Relaxed structures: Rb2S

One point defect at a time was put into Rb2S: S vacancy; Rb vacancy (3-fold site); H interstitial. The perfect cell has 24 atoms. Its lattice was held, and the atoms relaxed.

A neutral S vacancy in Rb2S (Pnma), 24-atom cell, relaxed in PBEsol (VASP):
23
Lattice="-8.2182 5.0491 0 8.2182 5.0491 0 0 -5.0491 -9.8681" pbc="T T T"
Rb -2.963 1.262 -9.154
Rb 5.359 1.262 -9.144
S 2.06 1.262 -8.731
Rb -0.302 -1.077 -8.151
Rb -0.302 3.601 -8.151
Rb 3.996 3.653 -6.518
Rb -4.223 3.921 -6.518
S -2.05 1.262 -6.065
S 6.21 1.262 -6.015
Rb 1.244 6.311 -5.737
Rb 1.217 1.262 -5.628
Rb -1.172 -1.271 -4.196
Rb -1.172 3.796 -4.196
S -6.148 3.767 -3.847
S 2.07 3.806 -3.847
Rb -3.926 1.262 -3.317
Rb 4.318 1.262 -3.188
Rb 0.092 1.262 -1.776
Rb 0.19 6.311 -1.706
S -2.061 3.815 -1.111
S 6.157 3.758 -1.111
Rb -5.317 3.723 -0.766
Rb 2.901 3.851 -0.766

A neutral Rb vacancy (3-fold site) in Rb2S (Pnma), 24-atom cell, spin-polarized, relaxed in PBEsol (VASP):
23
Lattice="-8.2182 5.0491 0 8.2182 5.0491 0 0 -5.0491 -9.8681" pbc="T T T"
Rb -2.955 1.262 -9.278
Rb 5.339 1.262 -9.04
S -6.241 1.262 -8.897
S 2.172 1.262 -8.498
Rb -0.208 -1.153 -8.213
Rb -0.208 3.678 -8.213
Rb 4.002 3.716 -6.658
Rb -4.216 3.858 -6.658
S -2.037 1.262 -6.074
S 6.268 1.262 -6.003
Rb 1.317 6.311 -5.712
Rb 1.143 1.262 -5.572
Rb -1.072 -1.403 -4.052
Rb -1.072 3.928 -4.052
S 2.195 3.735 -3.947
S -6.023 3.839 -3.947
Rb -3.852 1.262 -3.287
Rb 4.327 1.262 -3.184
Rb 0.097 1.262 -1.665
S -2.238 3.649 -1.092
S 5.98 3.925 -1.092
Rb -5.559 3.588 -0.801
Rb 2.659 3.986 -0.801

A neutral H interstitial in Rb2S (Pnma), 24-atom cell, relaxed in PBEsol (VASP):
25
Lattice="-8.2182 5.0491 0 8.2182 5.0491 0 0 -5.0491 -9.8681" pbc="T T T"
Rb -2.869 1.26 -9.112
Rb 5.349 1.264 -9.112
S -6.133 1.269 -8.749
S 2.085 1.256 -8.749
Rb -0.156 -1.262 -8.243
Rb -0.162 3.787 -8.138
Rb 4.017 3.787 -6.685
Rb -4.249 3.787 -6.612
S 6.184 1.246 -6.018
S -2.034 1.278 -6.018
Rb 1.223 1.168 -5.693
Rb 1.223 6.406 -5.693
Rb -1.24 -1.262 -4.179
Rb -1.151 3.787 -4.243
S -6.141 3.787 -3.754
S 2.155 3.787 -3.846
H 3.565 3.787 -3.687
Rb -3.777 1.484 -3.166
Rb -3.777 6.09 -3.166
Rb 0.197 1.138 -1.615
Rb 0.197 6.436 -1.615
S -1.992 3.787 -1.144
S 6.172 3.787 -1.049
Rb -5.272 3.787 -0.651
Rb 2.939 3.787 -0.671
